Relaxed structures: MoSeTe

One point defect at a time was put into MoSeTe: Te-on-Mo antisite (next to 6 Se); Te vacancy. The perfect cell has 24 atoms. Its lattice was held, and the atoms relaxed.

A neutral Te-on-Mo antisite (next to 6 Se) in MoSeTe (P-6m2), 24-atom cell, relaxed in rev-vdW-DF2 (VASP):
{"group": "Amm2", "cell": {"a": 13.54, "b": 6.831, "c": 11.831}, "sites": [["Mo", "2a", 0, 0, 0.669], ["Mo", "2b", 0.5, 0, 0.4993], ["Mo", "2b", 0.5, 0, 0.9996], ["Mo", "4d", 0, 0.2452, 0.9134], ["Mo", "4e", 0.5, 0.25, 0.2498], ["Se", "4c", 0.1182, 0, 0.499], ["Se", "4c", 0.1231, 0, 0.992], ["Se", "8f", 0.1285, 0.2281, 0.7546], ["Te", "2a", 0, 0, 0.1818], ["Te", "4c", 0.3625, 0, 0.1663], ["Te", "4c", 0.3628, 0, 0.6661], ["Te", "8f", 0.3623, 0.2499, 0.4164]]}

A neutral Te vacancy in MoSeTe (P-6m2), 24-atom cell, relaxed in rev-vdW-DF2 (VASP):
{"group": "P3m1", "cell": {"a": 6.831, "c": 13.54}, "sites": [["Mo", "1a", 0, 0, 0.4995], ["Mo", "1b", "1/3", "2/3", 0.0018], ["Mo", "3d", 0.3115, 0.1557, 0.0003], ["Mo", "3d", 0.5, 0, 0.4986], ["Se", "1b", "1/3", "2/3", 0.3774], ["Se", "1b", "1/3", "2/3", 0.6199], ["Se", "3d", 0.3321, 0.166, 0.3777], ["Se", "3d", 0.3342, 0.1671, 0.62], ["Te", "1a", 0, 0, 0.8556], ["Te", "3d", 0.5002, 0.0004, 0.1375], ["Te", "3d", 0.5031, 0.0062, 0.8675]]}
